Relaxed structures: Hf6ZrTiN2

The Ti and Zr atoms of Hf6ZrTiN2 were arranged in different patterns on the sites that they share. All patterns used one cell of 20 atoms with 4 of these sites, and the atoms and the lattice relaxed.

Hf6ZrTiN2 (I4/mmm), relaxed in r2SCAN:
{"group": "I4/mmm", "cell": {"a": 6.332, "c": 8.944}, "sites": [["Hf", "4c", 0, 0.5, 0], ["Hf", "8f", 0.25, 0.25, 0.25], ["N", "4d", 0, 0.5, 0.25], ["Ti", "2a", 0, 0, 0], ["Zr", "2b", 0, 0, 0.5]]}

Hf6ZrTiN2 (started in I4/mmm), relaxed in PBEsol:
{"group": "Fm-3m", "cell": {"a": 8.872}, "sites": [["Hf", "24d", 0, 0.25, 0.25], ["N", "8c", 0.25, 0.25, 0.25], ["Ti", "4a", 0, 0, 0], ["Zr", "4b", 0, 0, 0.5]]}

Hf6ZrTiN2 (P4/mmm), P4/mmm order with 67% unlike pairs, relaxed in r2SCAN:
{"group": "P4/mmm", "cell": {"a": 6.334, "c": 4.463}, "sites": [["Hf", "2f", 0, 0.5, 0], ["Hf", "4k", 0.246, 0.246, 0.5], ["N", "2e", 0, 0.5, 0.5], ["Ti", "1a", 0, 0, 0], ["Zr", "1c", 0.5, 0.5, 0]]}

Hf6ZrTiN2 (P4/mmm), P4/mmm order with 67% unlike pairs, relaxed in PBEsol:
{"group": "P4/mmm", "cell": {"a": 6.275, "c": 4.428}, "sites": [["Hf", "2f", 0, 0.5, 0], ["Hf", "4k", 0.246, 0.246, 0.5], ["N", "2e", 0, 0.5, 0.5], ["Ti", "1a", 0, 0, 0], ["Zr", "1c", 0.5, 0.5, 0]]}

Hf6ZrTiN2 (P4/mmm), P4/mmm order with 33% unlike pairs, relaxed in r2SCAN:
{"group": "P4/mmm", "cell": {"a": 4.472, "c": 8.951}, "sites": [["Hf", "1c", 0.5, 0.5, 0], ["Hf", "1d", 0.5, 0.5, 0.5], ["Hf", "4i", 0, 0.5, 0.2438], ["N", "2h", 0.5, 0.5, 0.2482], ["Ti", "1a", 0, 0, 0], ["Zr", "1b", 0, 0, 0.5]]}

Hf6ZrTiN2 (P4/mmm), P4/mmm order with 33% unlike pairs, relaxed in PBEsol:
{"group": "P4/mmm", "cell": {"a": 4.431, "c": 8.881}, "sites": [["Hf", "1c", 0.5, 0.5, 0], ["Hf", "1d", 0.5, 0.5, 0.5], ["Hf", "4i", 0, 0.5, 0.2437], ["N", "2h", 0.5, 0.5, 0.2487], ["Ti", "1a", 0, 0, 0], ["Zr", "1b", 0, 0, 0.5]]}
